Relaxed structures: LiCaSb

In LiCaSb, one Li atom in 8 was replaced by Mg, Ni or Cd. All runs used one cell of 24 atoms, in which the atoms and the lattice relaxed.

LiCaSb (Pnma), relaxed in r2SCAN (VASP):
{"group": "Pnma", "cell": {"a": 7.661, "b": 4.634, "c": 8.334}, "sites": [["Ca", "4c", 0.0104, 0.75, 0.2982], ["Li", "4c", 0.1505, 0.75, 0.93], ["Sb", "4c", 0.2313, 0.25, 0.1008]]}

Mg substituting for Li in LiCaSb (Pnma), 1 in 8, relaxed in r2SCAN (VASP):
24
Lattice="-7.6264 -4.6569 0.0199 7.6264 -4.6569 -0.0199 -0.0216 4.6569 8.4117" pbc="T T T"
Li -1.16 -5.82 0.602
Li -1.16 -1.166 0.602
Sb 1.752 -5.826 0.832
Sb 1.752 -1.159 0.832
Ca -3.747 -3.493 1.648
Ca 3.861 -3.493 1.691
Ca 0.093 -3.493 2.478
Ca 0.109 1.164 2.496
Sb -2.042 -5.842 3.354
Sb -2.042 -1.144 3.354
Li -4.991 -1.155 3.61
Li 2.636 -1.174 3.59
Mg -2.645 -3.493 4.829
Li 4.975 -3.493 4.809
Sb 2.022 -3.493 5.035
Sb 2.052 1.164 5.046
Ca -0.085 -5.825 5.926
Ca -0.085 -1.16 5.926
Ca 3.684 -1.224 6.742
Ca -3.943 -1.104 6.761
Sb -1.808 -3.493 7.592
Sb -1.766 1.164 7.574
Li 1.134 -3.493 7.802
Li 1.143 1.164 7.811

Mg substituting for Li in LiCaSb (Pnma), 1 in 8, relaxed in PBEsol (VASP):
24
Lattice="-7.5216 -4.6256 0.0222 7.5216 -4.6256 -0.0222 -0.0242 4.6256 8.3126" pbc="T T T"
Li -1.157 -5.773 0.594
Li -1.157 -1.166 0.594
Sb 1.726 -5.788 0.819
Sb 1.726 -1.15 0.819
Ca -3.701 -3.469 1.637
Ca 3.794 -3.469 1.681
Ca 0.082 -3.469 2.438
Ca 0.099 1.156 2.454
Sb -2.015 -5.814 3.31
Sb -2.015 -1.124 3.31
Li 2.584 -1.16 3.546
Li -4.938 -1.153 3.568
Mg -2.58 -3.469 4.777
Li 4.902 -3.469 4.756
Sb 1.988 -3.469 4.973
Sb 2.018 1.156 4.986
Ca -0.079 -5.791 5.862
Ca -0.079 -1.148 5.862
Ca 3.638 -1.214 6.656
Ca -3.883 -1.099 6.679
Sb -1.781 -3.469 7.526
Sb -1.739 1.156 7.486
Li 1.12 -3.469 7.703
Li 1.157 1.156 7.714

Ni substituting for Li in LiCaSb (Pnma), 1 in 8, spin-polarized, relaxed in r2SCAN (VASP):
24
Lattice="-7.6119 -4.6334 -0.0288 7.6119 -4.6334 0.0288 0.0314 4.6334 8.223" pbc="T T T"
Li -1.195 -5.793 0.613
Li -1.195 -1.157 0.613
Sb 1.754 -5.796 0.81
Sb 1.754 -1.154 0.81
Ca -3.719 -3.475 1.709
Ca 3.859 -3.475 1.702
Ca 0.06 -3.475 2.438
Ca 0.086 1.158 2.456
Sb -2.053 -5.747 3.353
Sb -2.053 -1.203 3.353
Li -4.97 -1.161 3.477
Li 2.641 -1.155 3.506
Ni -2.721 -3.475 4.686
Li 5 -3.475 4.747
Sb 2.097 -3.475 4.904
Sb 2.138 1.158 4.916
Ca -0.041 -5.758 5.802
Ca -0.041 -1.192 5.802
Ca -3.812 -1.186 6.482
Ca 3.8 -1.131 6.511
Sb -1.748 -3.475 7.343
Sb -1.705 1.158 7.41
Li 1.245 -3.475 7.617
Li 1.196 1.158 7.618

Ni substituting for Li in LiCaSb (Pnma), 1 in 8, spin-polarized, relaxed in PBEsol (VASP) (doubtful):
24
Lattice="-7.5211 -4.5892 -0.0367 7.5211 -4.5892 0.0367 0.0401 4.5892 8.0745" pbc="T T T"
Li -1.189 -5.75 0.594
Li -1.189 -1.134 0.594
Sb 1.721 -5.74 0.798
Sb 1.721 -1.144 0.798
Ca -3.697 -3.442 1.685
Ca 3.803 -3.442 1.686
Ca 0.026 -3.442 2.429
Ca 0.067 1.147 2.425
Sb -2.043 -5.674 3.308
Sb -2.043 -1.21 3.308
Li -4.92 -1.154 3.408
Li 2.601 -1.14 3.444
Ni -2.704 -3.442 4.583
Li 4.98 -3.442 4.671
Sb 2.109 -3.442 4.819
Sb 2.147 1.147 4.826
Ca -0.011 -5.7 5.691
Ca -0.011 -1.184 5.691
Ca -3.741 -1.172 6.348
Ca 3.78 -1.122 6.385
Sb -1.721 -3.442 7.152
Sb -1.658 1.147 7.283
Li 1.24 -3.442 7.482
Li 1.211 1.147 7.484

Cd substituting for Li in LiCaSb (Pnma), 1 in 8, spin-polarized, relaxed in r2SCAN (VASP):
24
Lattice="-7.6514 -4.6269 0.003 7.6514 -4.6269 -0.003 -0.0028 4.6269 8.5109" pbc="T T T"
Li -1.1 -5.754 0.585
Li -1.1 -1.186 0.585
Sb 1.784 -5.781 0.877
Sb 1.784 -1.16 0.877
Ca -3.715 -3.47 1.657
Ca 3.902 -3.47 1.694
Ca 0.134 1.157 2.537
Ca 0.112 -3.47 2.576
Sb -2.035 -5.837 3.312
Sb -2.035 -1.103 3.312
Li 2.662 -1.156 3.647
Li -4.989 -1.158 3.65
Li 4.948 -3.47 4.835
Cd -2.634 -3.47 4.896
Sb 2.039 -3.47 5.135
Sb 1.996 1.157 5.145
Ca -0.137 -5.745 5.948
Ca -0.137 -1.195 5.948
Ca -3.946 -1.161 6.84
Ca 3.705 -1.152 6.837
Sb -1.78 1.157 7.602
Sb -1.754 -3.47 7.766
Li 1.146 -3.47 7.938
Li 1.115 1.157 7.929

Cd substituting for Li in LiCaSb (Pnma), 1 in 8, spin-polarized, relaxed in PBEsol (VASP):
24
Lattice="-7.5409 -4.6055 0.006 7.5409 -4.6055 -0.006 -0.0061 4.6055 8.3577" pbc="T T T"
Li -1.125 -5.731 0.587
Li -1.125 -1.177 0.587
Sb 1.745 -5.757 0.844
Sb 1.745 -1.152 0.844
Ca -3.684 -3.454 1.655
Ca 3.814 -3.454 1.681
Ca 0.087 -3.454 2.505
Ca 0.125 1.151 2.474
Sb -2.01 -5.821 3.273
Sb -2.01 -1.088 3.273
Li 2.607 -1.159 3.576
Li -4.934 -1.144 3.582
Cd -2.577 -3.454 4.807
Li 4.905 -3.454 4.776
Sb 2.013 -3.454 5.028
Sb 1.979 1.151 5.035
Ca -0.109 -5.726 5.862
Ca -0.109 -1.182 5.862
Ca 3.665 -1.155 6.697
Ca -3.876 -1.148 6.703
Sb -1.747 1.151 7.488
Sb -1.735 -3.454 7.621
Li 1.157 -3.454 7.765
Li 1.129 1.151 7.768
